Relaxed structures from a DFT study of Si on O's site in ZrO2 (P42/nmc)

They can include metastable forms and reference structures, such as a clean host or a free molecule. Learned potentials proposed many of the starting structures, and made any amorphous part.

A periodic cell (O39SiZr20, charge -1, atomic moments summing to 0.6 μB), relaxed in r2SCAN:
60
Lattice="3.6008 7.2017 -5.2272 3.6008 7.2017 5.2272 7.2017 -3.6008 -5.2272" pbc="T T T"
O 9.579 2.588 -7.948
O 8.048 4.518 -7.78
Zr 6.296 4.429 -6.582
Zr 9.73 4.445 -6.551
O 7.044 6.21 -5.997
O 6.23 2.658 -5.535
O 10.077 2.682 -5.466
O 10.041 6.169 -5.414
O 13.472 10.062 -5.408
O 8.177 4.349 -5.061
O 4.567 4.643 -5.052
O 8.228 0.935 -4.879
O 11.772 8.13 -4.873
O 8.743 8.191 -4.843
Si 5.988 7.866 -4.316
Zr 8.145 6.309 -4.108
Zr 11.547 10.073 -4.064
Zr 4.513 2.744 -3.963
Zr 8.15 2.685 -3.865
Zr 8.084 -0.934 -3.816
Zr 4.092 6.25 -3.783
Zr 11.686 6.343 -3.797
Zr 7.895 9.76 -3.833
O 6.154 6.355 -3.355
O 6.307 2.958 -3.022
O 9.853 9.894 -2.899
O 2.759 2.729 -2.84
O 9.938 2.851 -2.84
O 9.833 6.329 -2.83
O 6.302 -0.873 -2.703
O 6.245 10.176 -2.627
O 8.039 4.67 -2.47
O 4.692 1.058 -2.416
O 4.401 4.592 -2.398
O 8.145 11.868 -2.405
O 8.116 1.097 -2.279
O 8.006 8.097 -2.287
O 11.637 7.876 -2.198
O 4.381 7.999 -2.162
Zr 2.789 0.851 -1.59
Zr 6.245 4.482 -1.426
Zr 9.768 4.612 -1.381
Zr 9.823 8.07 -1.324
Zr 6.357 11.798 -1.263
Zr 6.396 0.812 -1.214
Zr 2.63 4.431 -1.232
Zr 6.202 8.23 -1.187
O 6.055 6.304 -0.552
O 6.608 2.77 -0.464
O 2.648 2.599 -0.212
O 10.003 6.333 -0.151
O 6.396 10.022 -0.166
O 8.032 4.696 0.128
O 4.523 4.322 0.219
O 8.036 8.079 0.249
O 4.731 8.148 0.483
Zr 4.517 6.19 1.163
Zr 8.225 6.357 1.345
O 6.328 6.499 2.089
O 4.456 8.284 3.121

A periodic cell (O95SiZr48, charge -2), relaxed in r2SCAN:
144
Lattice="0 -7.2017 10.4544 7.2017 -10.8025 0 7.2017 10.8025 0" pbc="T T T"
O 7.977 8.141 0.234
Si 7.558 -9.888 0.318
O 4.296 -6.251 0.321
O 7.962 -6.345 0.278
O 4.524 -2.712 0.314
O 8.001 -2.745 0.318
O 11.47 -2.731 0.316
O 4.559 0.899 0.293
O 8.026 0.908 0.3
O 4.526 4.523 0.286
O 8.006 4.555 0.253
O 11.246 0.892 0.381
Zr 11.82 2.663 1.24
Zr 8.157 -4.517 1.313
Zr 11.769 -4.485 1.321
Zr 4.618 -0.898 1.302
Zr 8.189 -0.906 1.301
Zr 11.831 -0.871 1.256
Zr 4.616 2.708 1.276
Zr 8.192 2.724 1.278
Zr 8.172 6.309 1.288
Zr 4.573 -4.512 1.352
Zr 8.341 -7.92 1.516
Zr 1.157 -1.099 1.461
O 2.743 -4.453 2.336
O 9.941 -4.501 2.346
O 13.595 -1.043 2.34
O 9.983 -0.898 2.327
O 6.381 2.739 2.312
O 9.987 2.735 2.327
O 6.383 6.366 2.302
O 6.355 -7.898 2.352
O 6.38 -4.512 2.367
O 6.379 -0.896 2.359
O 10.114 -8.023 2.488
O 2.887 -0.908 2.488
O 8.182 4.538 2.804
O 4.543 -6.19 2.931
O 4.596 -2.744 2.935
O 8.169 -2.687 2.889
O 11.757 -2.731 2.888
O 4.608 0.924 2.885
O 8.197 0.919 2.871
O 11.85 0.912 2.868
O 4.603 4.61 2.881
O 8.241 -9.808 3.044
O 8.207 -6.243 2.972
O 1.017 -2.726 2.953
Zr 6.422 -9.876 3.944
Zr 2.747 -6.305 3.886
Zr 6.343 -6.291 3.932
Zr 6.393 -2.703 3.937
Zr 9.981 -2.671 3.885
Zr 13.562 -2.666 3.909
Zr 6.409 0.895 3.902
Zr 10.022 0.902 3.873
Zr 6.405 4.519 3.875
Zr 10.05 -6.266 3.952
Zr 2.828 -2.696 3.994
Zr 2.862 0.912 3.979
O 13.581 -4.488 4.885
O 9.963 -0.886 4.922
O 6.393 2.708 4.868
O 9.91 2.702 4.941
O 6.337 -11.663 4.958
O 6.355 -8.091 4.971
O 9.929 -8.072 5.019
O 2.729 -4.515 4.985
O 6.323 -4.48 4.982
O 9.966 -4.463 4.958
O 2.75 -0.879 5.023
O 6.307 -0.902 4.957
O 8.138 4.51 5.367
O 4.504 -9.869 5.501
O 4.524 -6.313 5.512
O 8.121 -6.274 5.538
O 11.739 -6.291 5.462
O 0.93 -2.665 5.515
O 4.483 -2.711 5.546
O 8.122 -2.686 5.492
O 11.754 -2.672 5.471
O 4.528 0.92 5.497
O 8.12 0.874 5.466
O 8.106 -9.89 5.587
Zr 8.099 2.712 6.435
Zr 11.569 -8.087 6.531
Zr 0.897 -4.5 6.454
Zr 11.596 -4.464 6.498
Zr 8.05 -0.897 6.53
Zr 11.665 -0.877 6.526
Zr 8.058 -11.683 6.576
Zr 4.462 -8.084 6.579
Zr 8.049 -8.072 6.564
Zr 4.455 -4.531 6.582
Zr 8.035 -4.479 6.553
Zr 4.444 -0.891 6.559
O 13.459 -4.524 7.422
O 6.253 2.723 7.415
O 9.836 -4.403 7.548
O 9.856 -0.844 7.533
O 6.254 -11.718 7.572
O 9.856 -11.747 7.599
O 9.826 -8.188 7.596
O 2.666 -8.142 7.58
O 6.262 -8.126 7.593
O 2.66 -4.468 7.611
O 6.26 -4.465 7.584
O 6.266 -0.88 7.556
O 0.9 -6.313 7.855
O 11.48 -6.302 7.993
O 8.036 -13.552 8.126
O 4.466 -9.915 8.131
O 4.455 -6.295 8.114
O 8.033 -6.289 8.11
O 4.458 -2.682 8.133
O 8.046 -2.635 8.104
O 11.631 -2.642 8.06
O 4.424 0.843 8.073
O 8.04 0.948 8.08
O 8.041 -9.977 8.169
Zr 13.417 -6.302 8.74
Zr 6.222 -13.515 9.12
Zr 2.644 -9.866 9.108
Zr 2.648 -2.734 9.136
Zr 9.86 -2.664 9.136
Zr 6.234 0.923 9.091
Zr 6.258 -9.934 9.193
Zr 9.859 -9.944 9.174
Zr 2.493 -6.291 9.231
Zr 6.223 -6.301 9.157
Zr 9.809 -6.307 9.203
Zr 6.259 -2.662 9.161
O 12.882 -8.122 9.872
O 12.861 -4.487 9.861
O 9.656 -8.147 10.128
O 9.69 -4.447 10.117
O 9.784 -0.833 10.147
O 9.769 -11.774 10.186
O 6.204 -11.748 10.195
O 6.274 -8.112 10.184
O 6.27 -4.481 10.155
O 6.185 -0.841 10.153
O 2.763 -8.135 10.264
O 2.767 -4.467 10.282

A periodic cell (O95SiZr48), relaxed in r2SCAN:
144
Lattice="0 -7.2017 10.4544 7.2017 -10.8025 0 7.2017 10.8025 0" pbc="T T T"
O 11.757 0.889 0.241
O 8.255 8.089 0.217
O 4.653 -6.383 0.262
O 8.226 -6.258 0.293
O 4.777 -2.775 0.32
O 8.205 -2.742 0.274
O 11.83 -2.668 0.285
O 8.219 0.88 0.265
O 5.072 0.988 0.303
O 4.614 4.438 0.278
O 8.275 4.551 0.283
Si 2.247 0.788 0.9
Zr 4.536 -0.869 1.15
Zr 4.452 -4.559 1.254
Zr 8.005 -4.49 1.347
Zr 11.658 -4.542 1.31
Zr 8.03 -0.923 1.27
Zr 11.56 -0.91 1.308
Zr 4.311 2.609 1.324
Zr 7.993 2.707 1.275
Zr 11.591 2.664 1.33
Zr 8.073 6.279 1.301
Zr 0.585 -1.126 1.376
Zr 8.005 -7.942 1.481
O 2.524 -0.63 1.984
O 9.832 -4.473 2.326
O 2.666 -4.4 2.329
O 6.285 -0.849 2.33
O 6.209 2.781 2.308
O 9.826 2.758 2.317
O 6.305 6.444 2.315
O 6.166 -8.022 2.404
O 6.195 -4.415 2.354
O 9.818 -0.876 2.351
O 13.314 -0.873 2.438
O 9.869 -7.74 2.501
O 8.018 0.977 2.85
O 4.399 -6.235 2.853
O 7.975 -6.198 2.92
O 11.697 -6.07 2.933
O 8.011 -2.678 2.872
O 11.604 -2.697 2.893
O 0.85 -2.58 2.908
O 4.36 -2.458 2.858
O 4.413 0.957 2.897
O 11.589 0.954 2.86
O 8.036 4.573 2.864
O 7.948 -9.771 3.017
Zr 2.624 -6.324 3.907
Zr 6.172 -6.268 3.927
Zr 9.8 -2.669 3.898
Zr 6.172 -2.645 3.869
Zr 6.222 0.924 3.881
Zr 9.786 0.905 3.904
Zr 2.597 0.985 3.941
Zr 6.252 4.512 3.914
Zr 6.157 -9.872 3.96
Zr 9.866 -6.226 3.961
Zr 2.65 -2.755 3.952
Zr 13.387 -2.701 3.952
O 2.588 -0.865 4.812
O 2.636 -4.521 4.941
O 6.181 -4.459 4.928
O 6.192 -0.865 4.93
O 9.827 -0.888 4.943
O 6.23 2.717 4.947
O 9.792 2.696 4.893
O 6.288 -11.676 4.993
O 6.253 -8.062 4.996
O 9.852 -8.052 5.017
O 13.454 -4.491 4.968
O 9.857 -4.405 4.991
O 4.434 -6.314 5.446
O 4.466 -9.892 5.473
O 11.626 -6.274 5.499
O 8.068 -6.248 5.496
O 0.879 -2.71 5.509
O 4.402 -2.681 5.462
O 8.003 -2.667 5.467
O 11.713 -2.67 5.491
O 4.409 0.92 5.492
O 8.029 0.898 5.461
O 8.046 4.507 5.507
O 8.087 -9.862 5.554
Zr 8.11 -11.675 6.506
Zr 4.588 -8.093 6.519
Zr 8.128 -8.053 6.544
Zr 11.662 -8.088 6.518
Zr 0.909 -4.482 6.537
Zr 4.546 -4.496 6.499
Zr 11.7 -4.463 6.532
Zr 8.126 -4.449 6.519
Zr 4.515 -0.878 6.503
Zr 8.117 -0.895 6.514
Zr 8.071 2.692 6.498
Zr 11.767 -0.88 6.555
O 2.718 -8.107 7.426
O 9.91 -11.732 7.506
O 2.728 -4.56 7.503
O 6.333 -4.452 7.521
O 6.296 -0.872 7.546
O 9.919 -0.882 7.532
O 6.349 -11.785 7.587
O 6.343 -8.144 7.589
O 9.905 -8.132 7.609
O 13.494 -4.543 7.59
O 9.902 -4.449 7.576
O 6.259 2.699 7.568
O 4.649 -6.29 7.995
O 8.145 -13.595 8.122
O 4.575 -9.996 8.051
O 8.133 -9.968 8.127
O 8.166 -6.298 8.071
O 11.672 -6.293 8.076
O 4.522 -2.722 8.071
O 11.743 -2.715 8.112
O 8.131 -2.633 8.083
O 4.51 0.88 8.102
O 8.108 0.925 8.072
O 0.891 -6.37 8.158
Zr 2.799 -6.387 8.894
Zr 2.736 -9.969 9.052
Zr 9.905 -9.933 9.136
Zr 6.38 -6.296 9.136
Zr 13.441 -6.315 9.073
Zr 2.736 -2.725 9.141
Zr 6.302 -2.682 9.11
Zr 9.915 -2.729 9.123
Zr 6.292 0.891 9.11
Zr 6.359 -13.574 9.162
Zr 6.323 -9.963 9.159
Zr 9.895 -6.315 9.167
O 3.36 -8.228 9.812
O 6.671 -4.433 10.034
O 10.098 -11.719 10.138
O 6.462 -8.153 10.149
O 2.792 -4.53 10.084
O 10.093 -0.916 10.137
O 6.599 -15.432 10.213
O 6.417 -11.782 10.175
O 9.967 -8.13 10.189
O 13.649 -8.063 10.199
O 9.987 -4.509 10.165
O 6.389 -0.89 10.156

A periodic cell (O95SiZr48, charge +2), relaxed in r2SCAN:
144
Lattice="0 -7.2017 10.4544 7.2017 -10.8025 0 7.2017 10.8025 0" pbc="T T T"
O 4.516 0.903 0.224
O 8.086 0.897 0.247
O 4.58 -6.343 0.287
O 8.222 -6.151 0.26
O 4.441 -2.655 0.279
O 8.148 -2.673 0.282
O 11.825 -2.628 0.297
O 4.459 4.468 0.263
O 8.14 4.474 0.27
O 8.262 7.958 0.268
O 11.856 0.924 0.395
Si 6.439 -9.814 0.861
Zr 1.029 -1.033 1.244
Zr 8.286 -7.943 1.315
Zr 4.477 -4.465 1.278
Zr 11.693 -4.514 1.276
Zr 4.497 -0.874 1.31
Zr 8.005 -0.88 1.306
Zr 4.526 2.685 1.293
Zr 8.014 2.682 1.302
Zr 8.071 6.223 1.334
Zr 8.065 -4.421 1.351
Zr 11.465 -0.94 1.402
Zr 11.45 2.788 1.394
O 6.251 -8.55 2.02
O 13.489 -0.372 1.972
O 10.015 -8.021 2.4
O 6.265 -4.559 2.387
O 2.685 -4.521 2.37
O 9.889 -4.45 2.361
O 2.757 -0.904 2.382
O 6.26 -0.935 2.368
O 9.741 -0.944 2.426
O 6.267 2.75 2.36
O 9.746 2.74 2.433
O 6.288 6.397 2.384
O 4.512 -6.466 2.902
O 8.031 -6.421 2.882
O 4.479 -2.746 2.885
O 8.039 -2.749 2.92
O 0.819 -2.517 2.861
O 11.722 -2.506 2.905
O 4.509 0.905 2.856
O 8.029 0.904 2.861
O 4.504 4.616 2.876
O 8.052 4.559 2.9
O 8.171 -9.796 2.988
O 11.556 0.874 2.973
Zr 6.287 -9.892 3.946
Zr 9.906 -6.298 3.932
Zr 2.666 -2.667 3.927
Zr 6.249 -2.65 3.938
Zr 2.713 0.904 3.937
Zr 6.266 4.483 3.931
Zr 2.658 -6.282 3.967
Zr 6.277 -6.167 4.007
Zr 13.483 -2.815 4.003
Zr 9.86 -2.689 3.962
Zr 6.268 0.911 3.955
Zr 9.81 0.902 3.973
O 6.284 -11.734 4.832
O 6.264 -8.049 4.846
O 6.279 2.705 4.946
O 9.855 -8.092 4.995
O 13.496 -4.559 5.013
O 2.677 -4.472 4.975
O 9.878 -4.499 4.978
O 6.285 -4.421 5.025
O 2.64 -0.885 4.985
O 6.291 -0.883 4.987
O 9.918 -0.888 5.011
O 9.928 2.7 5.008
O 4.568 -9.901 5.541
O 7.996 -9.896 5.545
O 8.051 -6.261 5.495
O 11.654 -6.312 5.468
O 4.497 -6.245 5.495
O 0.864 -2.722 5.475
O 4.455 -2.658 5.49
O 8.133 -2.672 5.51
O 11.704 -2.729 5.5
O 4.482 0.901 5.489
O 8.091 0.906 5.489
O 8.145 4.486 5.498
Zr 8.112 -11.711 6.529
Zr 4.513 -8.092 6.507
Zr 8.102 -8.091 6.512
Zr 11.675 -8.101 6.529
Zr 8.11 -4.46 6.549
Zr 11.696 -4.515 6.549
Zr 11.709 -0.903 6.534
Zr 0.941 -4.506 6.551
Zr 4.513 -4.445 6.551
Zr 4.504 -0.882 6.567
Zr 8.125 -0.882 6.571
Zr 8.152 2.688 6.554
O 6.31 -11.707 7.541
O 6.31 -8.086 7.546
O 13.512 -4.476 7.541
O 6.303 2.659 7.491
O 9.898 -11.7 7.592
O 2.752 -8.133 7.604
O 9.872 -8.114 7.606
O 2.737 -4.458 7.607
O 6.313 -4.472 7.601
O 9.894 -4.487 7.608
O 6.309 -0.904 7.592
O 9.927 -0.919 7.605
O 8.123 -13.493 8.09
O 4.521 -9.923 8.125
O 8.108 -9.913 8.133
O 1.014 -6.305 8.072
O 4.543 -6.281 8.073
O 8.107 -6.287 8.097
O 11.632 -6.318 8.062
O 4.516 -2.674 8.11
O 8.118 -2.684 8.123
O 11.724 -2.726 8.118
O 4.499 0.909 8.105
O 8.138 0.867 8.084
Zr 13.547 -6.339 8.89
Zr 6.304 -9.917 9.12
Zr 9.908 -9.876 9.142
Zr 2.787 -6.291 9.094
Zr 6.315 -6.304 9.132
Zr 9.866 -6.298 9.112
Zr 6.311 -2.697 9.136
Zr 9.937 -2.712 9.139
Zr 6.308 0.873 9.143
Zr 6.328 -13.519 9.156
Zr 2.709 -9.935 9.152
Zr 2.696 -2.651 9.154
O 6.741 2.614 9.992
O 6.649 -15.284 10.087
O 6.28 -11.667 10.212
O 10.048 -11.636 10.179
O 6.308 -8.11 10.184
O 9.975 -8.058 10.243
O 2.589 -8.045 10.207
O 2.584 -4.541 10.222
O 6.311 -4.5 10.202
O 9.956 -4.536 10.244
O 10.033 -0.958 10.185
O 6.296 -0.939 10.236

A periodic cell (O95SiZr48, charge +4), relaxed in r2SCAN:
144
Lattice="0 -7.2017 10.4544 7.2017 -10.8025 0 7.2017 10.8025 0" pbc="T T T"
O 4.48 0.903 0.214
O 8.094 0.905 0.225
O 4.586 -6.316 0.304
O 8.2 -6.134 0.26
O 11.824 -2.668 0.319
O 4.384 -2.626 0.277
O 8.189 -2.631 0.281
O 4.393 4.439 0.266
O 8.186 4.432 0.28
O 8.187 7.943 0.267
O 12.188 0.898 0.425
Si 6.486 -9.896 1.206
Zr 8.224 -7.883 1.298
Zr 11.678 -4.554 1.295
Zr 4.471 -4.435 1.294
Zr 1.02 -1.116 1.287
Zr 4.493 -0.863 1.329
Zr 8.003 -0.859 1.33
Zr 4.501 2.676 1.325
Zr 8.01 2.665 1.338
Zr 8.068 -4.378 1.355
Zr 11.484 -0.994 1.421
Zr 11.488 2.809 1.405
Zr 8.072 6.181 1.357
O 6.268 -8.51 2.158
O 13.485 -0.485 2.156
O 9.956 -8.03 2.389
O 6.27 -4.552 2.395
O 2.682 -4.533 2.384
O 9.881 -4.468 2.38
O 2.746 -0.937 2.394
O 6.254 -0.915 2.388
O 9.755 -0.946 2.427
O 6.258 2.724 2.38
O 9.765 2.752 2.425
O 6.274 6.37 2.39
O 4.519 -6.467 2.903
O 8.017 -6.427 2.865
O 4.484 -2.751 2.887
O 8.037 -2.736 2.913
O 0.824 -2.565 2.872
O 11.714 -2.524 2.92
O 4.482 0.908 2.867
O 8.033 0.904 2.866
O 11.556 0.885 2.949
O 8.041 4.545 2.919
O 4.491 4.57 2.886
O 8.139 -9.874 2.956
Zr 9.885 -6.309 3.946
Zr 6.251 -2.644 3.945
Zr 2.68 0.899 3.94
Zr 2.66 -6.291 3.982
Zr 6.272 -6.164 4.013
Zr 13.476 -2.822 4.018
Zr 2.679 -2.674 3.95
Zr 9.856 -2.691 3.981
Zr 6.255 0.911 3.972
Zr 9.819 0.9 3.977
Zr 6.253 4.477 3.951
Zr 6.267 -9.908 4.079
O 6.271 -11.76 4.922
O 6.266 -8.038 4.915
O 9.827 -8.111 4.997
O 13.476 -4.562 5.019
O 2.681 -4.475 4.989
O 9.876 -4.5 4.99
O 6.28 -4.417 5.032
O 2.621 -0.882 5.003
O 6.283 -0.882 5.005
O 9.927 -0.882 5.026
O 6.276 2.701 4.974
O 9.932 2.691 5.018
O 4.576 -9.905 5.548
O 7.972 -9.904 5.549
O 8.056 -6.253 5.478
O 11.626 -6.323 5.498
O 4.49 -6.242 5.489
O 0.86 -2.732 5.493
O 8.13 -2.66 5.51
O 11.686 -2.737 5.519
O 4.444 -2.649 5.49
O 4.474 0.902 5.506
O 8.085 0.91 5.504
O 8.152 4.488 5.531
Zr 4.511 -8.081 6.512
Zr 8.076 -8.08 6.513
Zr 11.668 -8.115 6.549
Zr 8.088 -4.453 6.542
Zr 4.503 -4.442 6.547
Zr 8.103 -11.724 6.55
Zr 0.931 -4.504 6.569
Zr 11.664 -4.522 6.556
Zr 4.497 -0.883 6.577
Zr 8.107 -0.878 6.581
Zr 11.697 -0.916 6.558
Zr 8.134 2.691 6.572
O 13.493 -4.579 7.542
O 6.289 2.796 7.524
O 6.303 -11.709 7.587
O 9.896 -11.702 7.621
O 2.746 -8.094 7.623
O 6.295 -8.119 7.578
O 9.855 -8.078 7.61
O 2.735 -4.487 7.623
O 6.301 -4.451 7.606
O 9.862 -4.502 7.625
O 6.297 -0.884 7.615
O 9.905 -0.898 7.631
O 8.101 -13.518 8.098
O 4.497 -9.921 8.13
O 8.116 -9.906 8.138
O 4.558 -6.282 8.052
O 8.048 -6.292 8.061
O 11.64 -6.295 8.139
O 4.497 -2.675 8.113
O 8.112 -2.678 8.134
O 11.72 -2.74 8.129
O 8.104 0.926 8.107
O 4.514 0.955 8.131
O 0.971 -6.297 8.16
Zr 13.507 -6.296 8.95
Zr 6.299 -9.883 9.107
Zr 2.816 -6.298 9.062
Zr 9.795 -6.301 9.064
Zr 6.298 -2.718 9.125
Zr 6.314 -13.464 9.175
Zr 2.7 -9.936 9.161
Zr 9.908 -9.866 9.158
Zr 6.298 -6.297 9.16
Zr 2.684 -2.656 9.161
Zr 9.927 -2.723 9.167
Zr 6.312 0.865 9.193
O 6.616 -15.272 10.084
O 6.64 2.686 10.068
O 6.28 -11.627 10.233
O 10.022 -11.635 10.191
O 6.296 -8.099 10.217
O 2.497 -7.99 10.241
O 2.494 -4.604 10.237
O 6.29 -4.5 10.224
O 6.287 -0.972 10.242
O 10.003 -0.952 10.199
O 10.066 -7.998 10.259
O 10.068 -4.605 10.258

A periodic cell (O95SiZr48, charge -1, atomic moments summing to 0.7 μB), relaxed in r2SCAN:
144
Lattice="0 -7.2017 10.4544 7.2017 -10.8025 0 7.2017 10.8025 0" pbc="T T T"
O 7.926 -6.283 0.24
O 11.622 -2.63 0.246
O 7.996 4.482 0.25
O 7.982 7.97 0.217
O 7.931 -2.759 0.307
O 4.346 -2.657 0.297
O 11.218 0.744 0.261
O 4.404 0.882 0.272
O 7.981 0.908 0.279
O 4.372 4.464 0.27
O 4.299 -6.311 0.36
Si 6.985 -9.987 0.663
Zr 11.844 2.517 1.148
Zr 4.536 -4.541 1.327
Zr 8.153 -4.501 1.32
Zr 11.759 -4.47 1.269
Zr 4.603 -0.903 1.34
Zr 8.206 -0.923 1.29
Zr 4.619 2.69 1.301
Zr 8.25 2.686 1.312
Zr 8.177 6.221 1.313
Zr 1.083 -1.212 1.394
Zr 11.938 -0.843 1.354
Zr 8.273 -7.904 1.477
O 6.281 -7.746 2.297
O 6.374 -4.457 2.341
O 9.948 -4.496 2.328
O 2.72 -4.447 2.34
O 6.376 -0.882 2.341
O 10.01 -0.919 2.289
O 6.39 2.693 2.305
O 10.041 2.709 2.333
O 6.368 6.293 2.268
O 10.075 -8.035 2.42
O 2.789 -0.861 2.42
O 13.636 -1.109 2.521
O 8.196 4.476 2.842
O 4.606 4.555 2.846
O 8.207 -6.257 2.917
O 1 -2.768 2.926
O 11.77 -2.772 2.863
O 4.571 -2.671 2.901
O 8.18 -2.667 2.875
O 4.592 0.908 2.877
O 8.21 0.906 2.861
O 11.822 0.88 2.882
O 8.192 -9.648 3.025
O 4.522 -6.022 3.005
Zr 6.407 -9.94 3.949
Zr 2.769 -6.324 3.922
Zr 6.333 -6.305 3.912
Zr 10.046 -6.29 3.909
Zr 6.383 -2.71 3.907
Zr 9.991 -2.69 3.866
Zr 6.401 0.886 3.891
Zr 10.009 0.892 3.891
Zr 6.389 4.487 3.883
Zr 2.801 -2.719 3.958
Zr 13.562 -2.7 3.956
Zr 2.809 0.902 3.95
O 6.345 -8.123 4.943
O 9.961 -4.485 4.943
O 6.329 -0.904 4.943
O 9.975 -0.913 4.921
O 6.359 2.682 4.902
O 6.423 6.263 4.869
O 6.349 -11.691 5.027
O 9.951 -8.076 4.975
O 2.729 -4.516 4.989
O 6.331 -4.476 4.967
O 2.739 -0.904 4.984
O 9.953 2.676 4.95
O 11.751 -6.294 5.427
O 4.525 -9.91 5.49
O 4.548 -6.327 5.536
O 8.111 -6.291 5.495
O 0.934 -2.692 5.501
O 4.508 -2.709 5.507
O 8.13 -2.696 5.48
O 11.772 -2.704 5.455
O 4.512 0.893 5.476
O 8.141 0.877 5.465
O 8.157 4.466 5.464
O 8.143 -9.915 5.55
Zr 4.49 -8.133 6.541
Zr 8.058 -8.086 6.516
Zr 11.621 -8.1 6.492
Zr 0.933 -4.51 6.471
Zr 4.496 -4.51 6.535
Zr 8.055 -4.495 6.516
Zr 11.604 -4.499 6.483
Zr 4.469 -0.901 6.529
Zr 8.066 -0.913 6.519
Zr 11.671 -0.912 6.534
Zr 8.103 2.666 6.497
Zr 8.075 -11.705 6.566
O 13.477 -4.534 7.381
O 9.844 -8.174 7.54
O 9.848 -4.454 7.544
O 6.28 -0.879 7.54
O 9.86 -0.825 7.538
O 6.263 2.721 7.476
O 6.27 -11.74 7.588
O 9.89 -11.738 7.586
O 2.702 -8.124 7.566
O 6.285 -8.145 7.578
O 2.716 -4.492 7.595
O 6.284 -4.479 7.567
O 0.932 -6.291 8.041
O 11.52 -6.328 7.967
O 11.626 -2.641 8.045
O 8.067 -13.555 8.102
O 8.05 -9.995 8.138
O 4.476 -9.918 8.113
O 4.481 -6.316 8.122
O 8.024 -6.31 8.072
O 4.472 -2.7 8.108
O 8.067 -2.653 8.096
O 4.462 0.904 8.067
O 8.05 0.953 8.088
Zr 13.427 -6.233 8.753
Zr 6.243 -13.448 9.098
Zr 2.669 -9.92 9.123
Zr 9.877 -9.94 9.12
Zr 9.812 -6.35 9.138
Zr 2.697 -6.308 9.133
Zr 2.676 -2.734 9.145
Zr 6.276 -2.711 9.127
Zr 6.252 0.899 9.119
Zr 6.271 -9.911 9.168
Zr 6.281 -6.317 9.163
Zr 9.886 -2.719 9.151
O 5.675 -15.245 9.775
O 9.516 -8.182 10.045
O 13.432 -8.065 10.101
O 6.173 -4.509 10.14
O 9.734 -4.508 10.128
O 6.1 -0.913 10.109
O 9.822 -0.907 10.146
O 6.087 -11.704 10.174
O 9.825 -11.724 10.18
O 2.472 -8.079 10.183
O 6.198 -8.109 10.185
O 2.506 -4.552 10.226
